Crystal record: AgSb2Br12 (P-1)

This crystal was built from AgSb2F12 (P-1) by replacing F by Br.

Our DFT code relaxed the cell in r2SCAN+D3(BJ), with our DFT code's soft PAW datasets, plane waves to 500 eV, Gaussian smearing of 0.1 eV. A copy was also relaxed with the hybrid HSE06+D3(BJ) (our DFT code) and rVV10 (our DFT code).

Computing times, on virtual CPUs of a shared AMD EPYC server
Method | k-points | One run
r2SCAN+D3(BJ) (our DFT code) | 6×6×3 | 2 min on 2 CPUs
rVV10 (our DFT code) | 6×6×3 | 87 s on 2 CPUs
r2SCAN+D3(BJ)-ATM+SOC (our DFT code) | 6×6×3 | 2.8 min on 8 CPUs
HSE06+D3(BJ) (our DFT code) | 6×6×3 | 2.7 min on 8 CPUs
One run is the wall time to compute the 15-atom cell from scratch, at fixed geometry with those k-points, plus any analysis of its bands, orbitals and charges, which differs between methods.

The formation energy's elemental references include the Br2 molecule. HSE06+D3(BJ) (our DFT code): In tests on layered crystals, this functional made a layer's own lattice about 1% too small, and put the layers about 3% too close. HSE06+D3(BJ) tends to make a metal's bands too wide and its moments too large, so a GGA is often nearer to measurement. The density of states is a broadened average over interpolated bands, and can be 20% or more from the value at the Fermi level itself.

Triclinic, P-1 (No. 2), with a = 6.759 Å, b = 7.041 Å, c = 11.249 Å, α = 74.2°, β = 89.3°, γ = 64.1°
Br 2i (0.572, 0.228, 0.2961), 2i (0.507, 0.257, 0.6306), 2i (0.504, 0.730, 0.0468), 2i (0.047, 0.241, 0.1295), 2i (0.039, 0.254, 0.4440), 2i (0.018, 0.276, 0.7911)
Ag 1a (0, 0, 0)
Sb 2i (0.746, 0.486, 0.2558)

Property | r2SCAN+D3(BJ) | HSE06+D3(BJ) | rVV10
Formation energy (eV/atom) | −0.613 | −0.559 | −0.605
Volume per atom (Å³) | 30.67 | 29.64 | 30.71
Bulk modulus (GPa) | 15 | n/a | 19
Density of states within 0.4 eV of E_F (states/eV per atom) | 0.42 | 0.20 | 0.64
Shear modulus (GPa) | 8 | n/a | 7

It has no band gap in r2SCAN+D3(BJ), and the states at the Fermi level are mainly Br p. It has none in HSE06+D3(BJ) either. VdW-DF2 in the program VASP disagrees on the density of states within 0.4 eV of E_F, giving 0.94 states/eV per atom. Local-orbital optB88-vdW in the program SIESTA disagrees on the density of states within 0.4 eV of E_F, giving 0.86 states/eV per atom.

At 0 K, rVV10 finds no imaginary vibration at the zone centre.